Crystal record: Pb8Se3S3Te2 (F222)

This crystal was built from Pb4Se3Te (Pmmm; itself made from PbSe by substitution) by rearranging the Se and Te atoms into a pattern of space group Fmmm, then replacing 50% of the Se by S in an ordered pattern.

VASP relaxed the cell in HSE06, with PBE PAW potentials (S, Se, Te_GW, Pb_d), a 450 eV cutoff, Gaussian smearing of 0.02 eV, 25% exact exchange screened at 0.2 1/Å, and energies, forces and stresses corrected to twice the k-points along each axis by r2SCAN's change. A copy was also relaxed with r2SCAN (VASP).

Computing times, on virtual CPUs of a shared Intel Xeon server
Method | k-points | One run
HSE06 (VASP) | 2×2×2 | 10 min on 16 CPUs
r2SCAN (VASP) | 4×4×4 | 4.9 min on 8 CPUs
mBJ (VASP) | 4×4×4 | 5.8 min on 1 CPU
HSEsol (VASP) | 2×2×2 | 5.7 min on 16 CPUs
One run is the wall time to compute the 16-atom cell from scratch, at fixed geometry with those k-points, plus any analysis of its bands, orbitals and charges, which differs between methods. Semilocal runs correct the energies, forces and stresses of HSE06 (VASP) for a coarse k-mesh, and a single run's time leaves them out.

A machine-learned potential finds that this structure, once disturbed, distorts and gains at least 8 meV per atom. Spin-orbit coupling is left out of the properties listed below, though the crystal holds Pb and Te. The formation energy's elemental references include the S8 molecule. The HSE06 k-mesh is coarse, which can put its gap about 0.05 eV off. A review of the runs doubts the band gap, as the cell's symmetry or starting geometry may have kept it from a lower structure.

Property | HSE06 | r2SCAN
Band gap (eV) | 0.62 | 0.48
Formation energy (eV/atom) | −0.514 | −0.596
Volume per atom (Å³) | 29.70 | 29.85

In HSE06 the valence edge is mainly Pb s, Se p and Te p; the conduction edge is mainly Pb p. PBEsol in the program VASP disagrees on the band gap, giving 0.00 eV. LDA in the program GPAW disagrees on the band gap, giving 0.06 eV.

At 0 K, the machine-learned potential PET-OMat-S finds it unstable, with imaginary vibration at the zone centre (down to 61i cm⁻¹).

The crystal is orthorhombic (F222). Its primitive cell in POSCAR format:
Pb8Se3S3Te2
1.0
-4.3717 6.1932 -0.0008
-4.3717 -6.1932 -0.0008
4.37 0 8.7755
S Se Te Pb
3 3 2 8
Direct
0.25 0.75 0
0.5028 0.0028 0.5056
0.9972 0.4972 0.4944
0.75 0.25 0
0.1292 0.1292 0.7583
0.8708 0.8708 0.2417
0.6206 0.6206 0.7411
0.3794 0.3794 0.2589
0.0092 0.9908 0
0.4908 0.5092 0
0.3678 0.8796 0.7462
0.8784 0.3666 0.7462
0.2352 0.2352 0.5
0.7648 0.7648 0.5
0.1204 0.6322 0.2538
0.6334 0.1216 0.2538